Relaxed structures: Ti3TaN

In Ti3TaN, every N atom was replaced by C or O. Each began in the structure of Ti3TaN, and the atoms and the lattice relaxed within its symmetry.

Ti3TaN (Pm-3m), relaxed in LDA+U (VASP):
{"group": "Pm-3m", "cell": {"a": 4.16}, "sites": [["N", "1b", 0.5, 0.5, 0.5], ["Ta", "1a", 0, 0, 0], ["Ti", "3c", 0, 0.5, 0.5]]}

Ti3TaN (Pm-3m), relaxed in N12 (VASP):
{"group": "Pm-3m", "cell": {"a": 4.123}, "sites": [["N", "1b", 0.5, 0.5, 0.5], ["Ta", "1a", 0, 0, 0], ["Ti", "3c", 0, 0.5, 0.5]]}

Ti3TaN (Pm-3m), relaxed in vdW-DF-cx (SIESTA):
{"group": "Pm-3m", "cell": {"a": 4.144}, "sites": [["N", "1b", 0.5, 0.5, 0.5], ["Ta", "1a", 0, 0, 0], ["Ti", "3c", 0, 0.5, 0.5]]}

Ti3TaC (Pm-3m), relaxed in PBEsol (our DFT code):
{"group": "Pm-3m", "cell": {"a": 4.18}, "sites": [["C", "1b", 0.5, 0.5, 0.5], ["Ta", "1a", 0, 0, 0], ["Ti", "3c", 0, 0.5, 0.5]]}

Ti3TaC (Pm-3m), relaxed in LDA+U (VASP):
{"group": "Pm-3m", "cell": {"a": 4.209}, "sites": [["C", "1b", 0.5, 0.5, 0.5], ["Ta", "1a", 0, 0, 0], ["Ti", "3c", 0, 0.5, 0.5]]}

Ti3TaC (Pm-3m), relaxed in N12 (VASP):
{"group": "Pm-3m", "cell": {"a": 4.169}, "sites": [["C", "1b", 0.5, 0.5, 0.5], ["Ta", "1a", 0, 0, 0], ["Ti", "3c", 0, 0.5, 0.5]]}

Ti3TaC (Pm-3m), relaxed in HSE06 (our DFT code):
{"group": "Pm-3m", "cell": {"a": 4.205}, "sites": [["C", "1b", 0.5, 0.5, 0.5], ["Ta", "1a", 0, 0, 0], ["Ti", "3c", 0, 0.5, 0.5]]}

Ti3TaC (Pm-3m), relaxed in vdW-DF-cx (SIESTA):
{"group": "Pm-3m", "cell": {"a": 4.195}, "sites": [["C", "1b", 0.5, 0.5, 0.5], ["Ta", "1a", 0, 0, 0], ["Ti", "3c", 0, 0.5, 0.5]]}

Ti3TaO (Pm-3m), relaxed in PBEsol (our DFT code):
{"group": "Pm-3m", "cell": {"a": 4.124}, "sites": [["O", "1b", 0.5, 0.5, 0.5], ["Ta", "1a", 0, 0, 0], ["Ti", "3c", 0, 0.5, 0.5]]}

Ti3TaO (Pm-3m), relaxed in LDA+U (VASP):
{"group": "Pm-3m", "cell": {"a": 4.157}, "sites": [["O", "1b", 0.5, 0.5, 0.5], ["Ta", "1a", 0, 0, 0], ["Ti", "3c", 0, 0.5, 0.5]]}

Ti3TaO (Pm-3m), relaxed in N12 (VASP):
{"group": "Pm-3m", "cell": {"a": 4.123}, "sites": [["O", "1b", 0.5, 0.5, 0.5], ["Ta", "1a", 0, 0, 0], ["Ti", "3c", 0, 0.5, 0.5]]}

Ti3TaO (Pm-3m), relaxed in HSE06 (our DFT code):
{"group": "Pm-3m", "cell": {"a": 4.148}, "sites": [["O", "1b", 0.5, 0.5, 0.5], ["Ta", "1a", 0, 0, 0], ["Ti", "3c", 0, 0.5, 0.5]]}

Ti3TaO (Pm-3m), relaxed in vdW-DF-cx (SIESTA):
{"group": "Pm-3m", "cell": {"a": 4.14}, "sites": [["O", "1b", 0.5, 0.5, 0.5], ["Ta", "1a", 0, 0, 0], ["Ti", "3c", 0, 0.5, 0.5]]}
